Relaxed structures: Cs2LiTlCl6

In Cs2LiTlCl6, one Li atom in 4 was replaced by Na or Pb. All runs used one cell of 40 atoms, in which the atoms and the lattice relaxed.

Cs2LiTlCl6 (Fm-3m), relaxed in SG4 (VASP):
{"group": "Fm-3m", "cell": {"a": 10.385}, "sites": [["Cl", "24e", 0, 0, 0.2502], ["Cs", "8c", 0.25, 0.25, 0.25], ["Li", "4a", 0, 0, 0], ["Tl", "4b", 0, 0, 0.5]]}

Cs2LiTlCl6 (Fm-3m), relaxed in WC (SIESTA):
{"group": "Fm-3m", "cell": {"a": 10.278}, "sites": [["Cl", "24e", 0, 0, 0.2462], ["Cs", "8c", 0.25, 0.25, 0.25], ["Li", "4a", 0, 0, 0], ["Tl", "4b", 0, 0, 0.5]]}

Na substituting for Li in Cs2LiTlCl6 (Fm-3m), 1 in 4, relaxed in r2SCAN (VASP):
{"group": "Pm-3m", "cell": {"a": 10.491}, "sites": [["Cl", "6e", 0, 0, 0.2559], ["Cl", "6f", 0.2511, 0.5, 0.5], ["Cl", "12h", 0, 0.2502, 0.5], ["Cs", "8g", 0.2516, 0.2516, 0.2516], ["Li", "3c", 0, 0.5, 0.5], ["Na", "1a", 0, 0, 0], ["Tl", "1b", 0.5, 0.5, 0.5], ["Tl", "3d", 0, 0, 0.5]]}

Na substituting for Li in Cs2LiTlCl6 (Fm-3m), 1 in 4, relaxed in PBEsol (VASP):
{"group": "Pm-3m", "cell": {"a": 10.398}, "sites": [["Cl", "6e", 0, 0, 0.2556], ["Cl", "6f", 0.2502, 0.5, 0.5], ["Cl", "12h", 0, 0.2512, 0.5], ["Cs", "8g", 0.252, 0.252, 0.252], ["Li", "3c", 0, 0.5, 0.5], ["Na", "1a", 0, 0, 0], ["Tl", "1b", 0.5, 0.5, 0.5], ["Tl", "3d", 0, 0, 0.5]]}

Na substituting for Li in Cs2LiTlCl6 (Fm-3m), 1 in 4, relaxed in SG4 (VASP):
{"group": "Pm-3m", "cell": {"a": 10.467}, "sites": [["Cl", "6e", 0, 0, 0.2569], ["Cl", "6f", 0.2517, 0.5, 0.5], ["Cl", "12h", 0, 0.2497, 0.5], ["Cs", "8g", 0.2521, 0.2521, 0.2521], ["Li", "3c", 0, 0.5, 0.5], ["Na", "1a", 0, 0, 0], ["Tl", "1b", 0.5, 0.5, 0.5], ["Tl", "3d", 0, 0, 0.5]]}

Na substituting for Li in Cs2LiTlCl6 (Fm-3m), 1 in 4, relaxed in WC (SIESTA):
{"group": "Pm-3m", "cell": {"a": 10.356}, "sites": [["Cl", "6e", 0, 0, 0.2533], ["Cl", "6f", 0.2476, 0.5, 0.5], ["Cl", "12h", 0, 0.2536, 0.5], ["Cs", "8g", 0.2521, 0.2521, 0.2521], ["Li", "3c", 0, 0.5, 0.5], ["Na", "1a", 0, 0, 0], ["Tl", "1b", 0.5, 0.5, 0.5], ["Tl", "3d", 0, 0, 0.5]]}

Pb substituting for Li in Cs2LiTlCl6 (Fm-3m), 1 in 4, relaxed in r2SCAN (VASP):
{"group": "Pm-3m", "cell": {"a": 10.645}, "sites": [["Cl", "6e", 0, 0, 0.2558], ["Cl", "6f", 0.2513, 0.5, 0.5], ["Cl", "12h", 0, 0.2515, 0.5], ["Cs", "8g", 0.2572, 0.2572, 0.2572], ["Li", "3c", 0, 0.5, 0.5], ["Pb", "1a", 0, 0, 0], ["Tl", "1b", 0.5, 0.5, 0.5], ["Tl", "3d", 0, 0, 0.5]]}

Pb substituting for Li in Cs2LiTlCl6 (Fm-3m), 1 in 4, relaxed in PBEsol (VASP):
{"group": "Pm-3m", "cell": {"a": 10.545}, "sites": [["Cl", "6e", 0, 0, 0.2552], ["Cl", "6f", 0.2499, 0.5, 0.5], ["Cl", "12h", 0, 0.2522, 0.5], ["Cs", "8g", 0.2581, 0.2581, 0.2581], ["Li", "3c", 0, 0.5, 0.5], ["Pb", "1a", 0, 0, 0], ["Tl", "1b", 0.5, 0.5, 0.5], ["Tl", "3d", 0, 0, 0.5]]}

Pb substituting for Li in Cs2LiTlCl6 (Fm-3m), 1 in 4, relaxed in SG4 (VASP):
{"group": "Pm-3m", "cell": {"a": 10.604}, "sites": [["Cl", "6e", 0, 0, 0.2553], ["Cl", "6f", 0.2514, 0.5, 0.5], ["Cl", "12h", 0, 0.2508, 0.5], ["Cs", "8g", 0.2581, 0.2581, 0.2581], ["Li", "3c", 0, 0.5, 0.5], ["Pb", "1a", 0, 0, 0], ["Tl", "1b", 0.5, 0.5, 0.5], ["Tl", "3d", 0, 0, 0.5]]}

Pb substituting for Li in Cs2LiTlCl6 (Fm-3m), 1 in 4, relaxed in WC (SIESTA):
{"group": "Pm-3m", "cell": {"a": 10.52}, "sites": [["Cl", "6e", 0, 0, 0.2547], ["Cl", "6f", 0.2476, 0.5, 0.5], ["Cl", "12h", 0, 0.2544, 0.5], ["Cs", "8g", 0.2584, 0.2584, 0.2584], ["Li", "3c", 0, 0.5, 0.5], ["Pb", "1a", 0, 0, 0], ["Tl", "1b", 0.5, 0.5, 0.5], ["Tl", "3d", 0, 0, 0.5]]}
